Relaxed structures from a DFT study of interstitial N in LiTaO3 (R3c)

They can include metastable forms and reference structures, such as a clean host or a free molecule. Learned potentials proposed many of the starting structures, and made any amorphous part.

A periodic cell (Li16NO48Ta16, charge -2, net moment 1 μB), relaxed in DD-RSH-CAM:
81
Lattice="5.1374 -8.8982 0 -5.1374 -8.8982 0 -5.1374 -2.9661 -9.201" pbc="T T T"
Li -5.189 -11.83 -9.171
Li -0.022 -11.818 -9.046
Ta -5.128 -14.841 -8.468
Ta -2.577 -10.383 -8.458
Ta -5.194 -5.948 -8.476
Ta -7.724 -10.371 -8.421
O -6.603 -11.717 -7.598
O -4.199 -19.567 -7.481
O -4.184 -16.138 -7.451
O -1.641 -15.073 -7.467
O -6.775 -15.019 -7.493
O -4.486 -13.334 -7.486
O -1.555 -11.615 -7.49
O -4.196 -10.595 -7.484
O -1.974 -8.818 -7.509
O -4.157 -7.224 -7.501
O -7.081 -8.928 -7.387
O -4.559 -4.452 -7.444
Li -7.699 -13.291 -6.987
Li -2.512 -13.292 -6.954
Li -0.033 -8.994 -6.889
Li -5.143 -8.921 -6.85
Ta -2.615 -16.307 -6.179
Ta -5.173 -11.877 -6.17
Ta -2.574 -7.392 -6.19
Ta 0.083 -11.928 -6.035
O -3.095 -2.987 -5.544
O -1.282 -13.238 -5.429
O -3.599 -17.614 -5.187
O -6.116 -13.17 -5.18
O -3.567 -12.046 -5.164
O -5.733 -10.323 -5.21
O -0.624 -10.288 -5.246
O -3.592 -8.675 -5.198
O -6.113 -7.629 -5.174
O -0.981 -7.609 -5.184
O -3.207 -5.876 -5.205
O -3.264 -14.857 -5.138
Li -0.107 -14.755 -4.742
Li -2.575 -10.369 -4.589
Li -7.644 -10.294 -4.622
Li -0.077 -5.911 -4.518
N 0.605 -12.489 -4.21
Ta -2.707 -4.32 -3.988
Ta -2.58 -13.321 -3.934
Ta -5.142 -8.876 -3.867
Ta -0.026 -8.898 -3.893
O -1.639 -17.996 -2.901
O -1.447 -14.557 -2.948
O -4.165 -13.571 -2.9
O -1.986 -11.809 -2.932
O -4.154 -10.189 -2.895
O 0.994 -10.103 -2.853
O -1.651 -9.125 -2.907
O -4.516 -7.407 -2.858
O 0.598 -7.37 -2.911
O -1.515 -5.69 -2.913
O -1.976 -2.87 -2.896
O 1.283 -13.76 -2.449
Li 0.026 -11.853 -2.397
Li -5.152 -11.889 -2.34
Li -2.551 -7.355 -2.315
Li 2.54 -7.373 -2.234
Ta -2.591 -10.383 -1.56
Ta 2.561 -10.351 -1.576
Ta -0.046 -5.926 -1.632
Ta -0.011 -14.837 -1.549
Li -2.659 -4.528 -0.876
O -1.05 -16.16 -0.603
O -0.645 -13.325 -0.553
O -3.602 -11.675 -0.591
O 1.54 -11.655 -0.612
O -0.962 -10.627 -0.597
O -3.183 -8.899 -0.567
O 1.92 -8.851 -0.582
O -1.061 -7.189 -0.62
O 1.606 -6.157 -0.621
O -0.643 -4.375 -0.638
O -0.975 -1.677 -0.554
O -3.591 -6.25 -0.433
Li 2.532 -4.474 -0.002

A periodic cell (Li16NO48Ta16, charge -3), relaxed in DD-RSH-CAM:
81
Lattice="5.1374 -8.8982 0 -5.1374 -8.8982 0 -5.1374 -2.9661 -9.201" pbc="T T T"
Ta -5.17 -5.946 -8.574
Ta -5.144 -14.864 -8.483
Ta -7.688 -10.385 -8.497
Ta -2.613 -10.342 -8.51
O -4.566 -4.406 -7.59
O -4.139 -19.479 -7.461
O -1.65 -15.09 -7.517
O -4.525 -13.308 -7.479
O -6.674 -11.637 -7.47
O -1.929 -8.821 -7.5
O -4.106 -7.204 -7.503
O -4.152 -16.122 -7.443
O -6.746 -15.02 -7.449
O -1.531 -11.625 -7.396
O -4.179 -10.569 -7.447
O -7.084 -8.881 -7.449
Li -2.57 -13.333 -7.056
Li -5.103 -8.857 -6.902
Li -2.618 -4.442 -6.935
Li -0.074 -8.892 -6.707
Ta -2.56 -16.283 -6.176
Ta -5.102 -11.888 -6.169
Ta -0.041 -11.916 -6.242
Ta -2.553 -7.38 -6.149
O -3.393 -3.353 -5.541
O -3.556 -17.587 -5.17
O -3.163 -14.766 -5.205
O -0.947 -13.19 -5.165
O -3.476 -12.069 -5.181
Li -7.784 -10.39 -5.228
O -0.528 -10.392 -5.176
O -5.768 -10.32 -5.198
O -0.999 -7.732 -5.153
O -6.09 -7.623 -5.173
O -6.13 -13.062 -5.117
O -3.602 -8.685 -5.149
O -3.127 -5.925 -5.096
Li -2.471 -10.292 -4.599
Li -0.089 -6.044 -4.557
Li -5.043 -5.936 -4.53
Ta -5.183 -8.924 -3.871
Ta -2.68 -4.024 -3.852
Ta -2.546 -13.352 -3.847
Ta 0.252 -9.208 -3.708
N 1.489 -10.944 -3.457
Li -2.485 -7.348 -3.3
O -1.607 -9.247 -2.974
O 0.594 -7.288 -3.043
O -1.526 -14.639 -2.874
O -4.134 -13.561 -2.865
O 0.964 -13.598 -2.884
O -1.922 -11.85 -2.875
O -4.143 -10.177 -2.879
O -4.501 -7.368 -2.915
O -1.57 -5.647 -2.906
O -1.615 -17.928 -2.817
O -1.623 -3.036 -2.653
Li 0.039 -11.964 -2.286
Li 2.504 -7.33 -2.26
Li -4.982 -11.879 -2.201
O 0.716 -9.415 -1.887
Ta 2.456 -10.412 -1.733
Ta -0.12 -6.004 -1.721
Ta 0.068 -14.875 -1.554
Ta -2.557 -10.333 -1.585
O -3.586 -11.702 -0.664
O 1.641 -6.258 -0.654
O -0.602 -13.314 -0.595
O 1.52 -11.696 -0.577
O -3.209 -8.881 -0.552
O -0.994 -7.26 -0.593
O -0.565 -4.506 -0.553
O -0.946 -1.79 -0.586
O -0.915 -16.093 -0.54
O -1.042 -10.645 -0.501
O -3.48 -6.092 -0.535
O 2.285 -8.928 -0.336
Li 0.101 -8.938 -0.18
Li -2.519 -4.411 -0.06
Li 5.027 -8.998 -0.032
Li 2.509 -4.494 0.001

A periodic cell (Li16NO48Ta16, charge +2, net moment 1 μB), relaxed in HSE06:
81
Lattice="5.1374 -8.8982 0 -5.1374 -8.8982 0 -5.1374 -2.9661 -9.201" pbc="T T T"
Li -2.591 -16.353 -9.162
Li -5.215 -11.954 -9.165
Ta -2.614 -10.631 -8.601
Ta -5.108 -14.872 -8.489
Ta -7.653 -10.394 -8.511
Ta -5.12 -6.055 -8.532
O -4.151 -19.605 -7.579
O -1.487 -11.84 -7.633
O -6.659 -11.724 -7.551
O -4.043 -7.309 -7.558
O -4.074 -16.169 -7.549
O -6.746 -15.193 -7.506
O -1.574 -15.074 -7.499
O -4.529 -13.348 -7.513
O -4.158 -10.643 -7.487
O -7.055 -8.888 -7.502
O -4.349 -4.528 -7.535
O -1.744 -9.218 -7.08
Li -4.838 -17.871 -6.967
Li -7.537 -13.407 -6.965
Li -2.58 -13.4 -6.875
Li -5.079 -8.94 -6.871
Ta 0.138 -12.108 -6.352
Ta -2.542 -16.315 -6.182
Ta -5.154 -11.872 -6.175
Ta -2.594 -7.348 -6.088
N -1.802 -10.016 -5.963
O -0.555 -10.246 -5.505
O -0.996 -13.16 -5.253
O -3.594 -17.626 -5.241
O -3.19 -14.794 -5.231
O -6.193 -13.202 -5.247
O -3.561 -12.154 -5.182
O -5.768 -10.348 -5.207
O -3.69 -8.612 -5.19
O -6.108 -7.619 -5.151
O -3.248 -5.859 -5.191
O -3.518 -3.174 -5.19
O -0.97 -7.586 -5.101
Li -2.598 -19.278 -4.668
Li -5.122 -14.776 -4.632
Li -0.037 -14.839 -4.506
Li -2.909 -10.457 -4.437
Ta -2.552 -13.365 -3.894
Ta -5.178 -8.884 -3.855
Ta -2.546 -4.475 -3.853
Ta 0.058 -8.831 -3.836
O -1.94 -11.816 -2.965
O 1.015 -10.239 -2.969
O -1.591 -9.164 -2.952
O -1.665 -18.01 -2.866
O -1.518 -14.654 -2.932
O -4.164 -13.613 -2.88
O 0.961 -13.571 -2.888
O -4.134 -10.204 -2.927
O -4.518 -7.386 -2.869
O 0.724 -7.393 -2.861
O -1.523 -5.761 -2.901
O -1.877 -2.939 -2.919
Li -2.479 -16.289 -2.374
Li -5.054 -11.878 -2.335
Li -0.012 -11.873 -2.336
Li -2.558 -7.456 -2.303
Ta 0.024 -14.833 -1.564
Ta 2.607 -10.496 -1.635
Ta -2.547 -10.398 -1.599
Ta 0.052 -5.962 -1.557
O -3.589 -11.719 -0.671
O -3.158 -8.859 -0.669
O -1.034 -16.128 -0.589
O -0.649 -13.332 -0.607
O 1.561 -11.732 -0.637
O -0.944 -10.651 -0.601
O 1.876 -8.944 -0.61
O -0.967 -7.284 -0.637
O -3.488 -6.16 -0.594
O -0.632 -4.455 -0.596
O -0.936 -1.747 -0.605
O 1.665 -6.171 -0.521
Li -2.566 -13.301 -0.099
Li -5.099 -8.896 -0.132

A periodic cell (Li16NO48Ta16, net moment 1 μB), relaxed in DD-RSH-CAM:
81
Lattice="5.1374 -8.8982 0 -5.1374 -8.8982 0 -5.1374 -2.9661 -9.201" pbc="T T T"
Li -5.122 -11.859 -9.168
Li -2.532 -7.461 -9.161
Li -2.563 -16.311 -9.144
Ta -5.125 -14.826 -8.469
Ta -7.707 -10.381 -8.458
Ta -2.54 -10.409 -8.499
Ta -5.109 -5.964 -8.474
O -1.49 -11.823 -7.737
O -1.914 -8.861 -7.566
O -4.192 -19.49 -7.477
O -4.083 -16.114 -7.494
O -6.717 -15.085 -7.469
O -1.58 -15.057 -7.486
O -4.51 -13.302 -7.517
O -6.668 -11.665 -7.505
O -4.137 -10.632 -7.484
O -7.087 -8.862 -7.485
O -4.086 -7.25 -7.503
O -4.425 -4.459 -7.515
Li -5.112 -17.728 -6.945
Li -2.58 -13.372 -6.925
Li -5.111 -8.91 -6.878
Li -2.526 -4.459 -6.844
Ta -0.031 -11.978 -6.287
Ta -5.129 -11.867 -6.172
Ta -2.542 -7.477 -6.169
Ta -2.557 -16.311 -6.145
O -1.344 -10.562 -5.645
O -3.435 -3.336 -5.278
O -3.177 -14.786 -5.192
O -6.106 -13.184 -5.209
O -1.005 -13.209 -5.237
O -3.526 -12.13 -5.189
O -5.737 -10.347 -5.197
O -3.594 -8.727 -5.214
O -0.899 -7.768 -5.194
O -6.05 -7.632 -5.191
O -3.115 -5.979 -5.171
O -3.527 -17.572 -5.135
N -0.259 -10.476 -4.938
Li -5.128 -14.798 -4.584
Li -5.104 -5.935 -4.577
Li -2.612 -1.537 -4.643
Li -2.839 -10.417 -4.479
Ta -2.563 -13.341 -3.862
Ta -5.147 -8.867 -3.865
Ta -2.556 -4.434 -3.912
Ta 0.069 -8.778 -3.723
O -1.583 -18.011 -2.862
O -1.523 -14.616 -2.903
O 0.969 -13.574 -2.912
O -4.158 -13.521 -2.857
O -1.932 -11.788 -2.938
O -4.08 -10.166 -2.914
O -4.494 -7.361 -2.908
O 0.75 -7.261 -2.866
O -1.491 -5.741 -2.913
O -1.953 -2.913 -2.924
O 1.057 -10.142 -2.827
O -1.563 -9.067 -2.832
Li -5.133 -11.823 -2.296
Li 0.016 -11.832 -2.336
Li -2.552 -7.368 -2.274
Li -2.493 -16.272 -2.229
Ta 0.031 -14.807 -1.581
Ta -2.553 -10.385 -1.551
Ta 2.6 -10.396 -1.553
Ta 0.006 -5.902 -1.548
O -1.003 -16.105 -0.651
O -0.581 -13.297 -0.603
O -3.537 -11.69 -0.603
O 1.598 -11.678 -0.574
O -0.923 -10.615 -0.59
O -3.175 -8.865 -0.588
O 1.963 -8.852 -0.625
O -0.999 -7.205 -0.589
O -3.491 -6.163 -0.594
O 1.633 -6.166 -0.576
O -0.615 -4.397 -0.579
O -0.882 -1.745 -0.63
Li -0.036 -17.8 -0.08

A periodic cell (Li16NO48Ta16, charge +2, atomic moments summing to 0.8 μB), relaxed in r2SCAN:
81
Lattice="5.1374 -8.8982 0 -5.1374 -8.8982 0 -5.1374 -2.9661 -9.201" pbc="T T T"
Li -2.589 -16.349 -9.151
Li -5.211 -11.95 -9.154
Ta -2.613 -10.622 -8.601
Ta -5.109 -14.868 -8.493
Ta -7.653 -10.395 -8.514
Ta -5.12 -6.052 -8.539
O -4.161 -19.594 -7.581
O -4.077 -16.178 -7.552
O -1.488 -11.85 -7.632
O -6.664 -11.736 -7.553
O -4.05 -7.325 -7.56
O -6.754 -15.181 -7.51
O -1.584 -15.059 -7.501
O -4.512 -13.342 -7.515
O -4.169 -10.627 -7.486
O -7.037 -8.884 -7.504
O -4.33 -4.531 -7.541
O -1.737 -9.201 -7.111
Li -4.842 -17.867 -6.958
Li -7.537 -13.409 -6.952
Li -2.579 -13.396 -6.864
Li -5.084 -8.938 -6.859
Ta 0.14 -12.105 -6.354
Ta -2.542 -16.315 -6.185
Ta -5.156 -11.872 -6.179
Ta -2.595 -7.349 -6.098
N -1.815 -10.02 -5.975
O -0.564 -10.251 -5.5
O -0.992 -13.176 -5.254
O -3.588 -17.642 -5.245
O -3.205 -14.792 -5.232
O -6.185 -13.216 -5.249
O -3.549 -12.139 -5.184
O -5.785 -10.346 -5.205
O -3.685 -8.629 -5.191
O -6.097 -7.605 -5.153
O -3.26 -5.86 -5.196
O -3.506 -3.166 -5.19
O -0.96 -7.585 -5.111
Li -2.596 -19.279 -4.654
Li -5.122 -14.781 -4.62
Li -0.034 -14.837 -4.498
Li -2.903 -10.45 -4.423
Ta -2.55 -13.366 -3.896
Ta -5.182 -8.885 -3.853
Ta -2.544 -4.475 -3.861
Ta 0.06 -8.833 -3.841
O -1.926 -11.812 -2.966
O 1.01 -10.257 -2.972
O -1.604 -9.157 -2.959
O -1.678 -17.998 -2.867
O -1.52 -14.667 -2.932
O -4.173 -13.602 -2.882
O 0.954 -13.562 -2.891
O -4.142 -10.216 -2.922
O -4.501 -7.384 -2.871
O 0.739 -7.395 -2.865
O -1.527 -5.78 -2.906
O -1.86 -2.942 -2.921
Li -2.481 -16.285 -2.355
Li -5.057 -11.879 -2.322
Li -0.012 -11.875 -2.323
Li -2.556 -7.456 -2.296
Ta 0.024 -14.833 -1.566
Ta 2.605 -10.491 -1.637
Ta -2.549 -10.398 -1.597
Ta 0.052 -5.964 -1.565
O -3.586 -11.735 -0.675
O -3.173 -8.855 -0.671
O -1.028 -16.141 -0.593
O -0.661 -13.328 -0.609
O 1.565 -11.747 -0.64
O -0.935 -10.638 -0.603
O 1.861 -8.946 -0.614
O -0.962 -7.3 -0.641
O -3.475 -6.147 -0.596
O -0.651 -4.457 -0.6
O -0.928 -1.735 -0.603
O 1.672 -6.161 -0.523
Li -2.565 -13.304 -0.082
Li -5.101 -8.896 -0.121
